MgAg2 (Immm)

This crystal was built from MgAg2 (Fd-3m; itself made from MgCu2 by substitution) by relaxing it anew from a structure of space group C2/m.

How was it computed?
VASP relaxed the cell in PBEsol, with PBE PAW potentials (Mg, Ag), a 450 eV cutoff, Gaussian smearing of 0.1 eV.

Computing times, on virtual CPUs of a shared server
Method | k-points | Work | Runs | Total CPU time
PBEsol (VASP) | 6×6×4 to 12×12×5 | 4 cells of 6 to 12 atoms, relaxed | 19 | 34 min
r2SCAN (VASP) | 6×6×4 to 12×12×5 | 4 cells of 6 to 12 atoms, fixed geometry | 7 | 51 min
This crystal was computed as one of a series. A total includes any relaxation, mostly from another method's geometry, and further runs for band edges, spin states, other properties or references, whose cells and meshes can differ.

The cell relaxed into a higher symmetry, space group 71. The cell's proportions changed by 27% as it relaxed. The density of states is a broadened average over interpolated bands, and can be 20% or more from the value at the Fermi level itself.

Where are the atoms?
{"space_group": "Immm (No. 71)", "abc_angstrom": [3.244, 3.515, 9.074], "angles": [90, 90, 90], "sites": [["Mg", "2c", 0, 0, 0.5], ["Ag", "4i", 0, 0, 0.1657]]}

What is known of its stability?
The machine-learned potential PET-OMat-S relaxes the crystal into a higher symmetry, or very nearly so. In PBEsol another structure, of space group Cmcm, lies 5 meV/atom lower.

What does the calculation predict?
Property | PBEsol
Formation energy (eV/atom) | −0.184
Volume per atom (Å³) | 17.24
Density of states within 0.4 eV of E_F (states/eV per atom) | 0.30

It has no band gap in PBEsol, and the states at the Fermi level are mainly Ag p and Ag d. The force field EAM has no result, as it relaxes the crystal to another structure.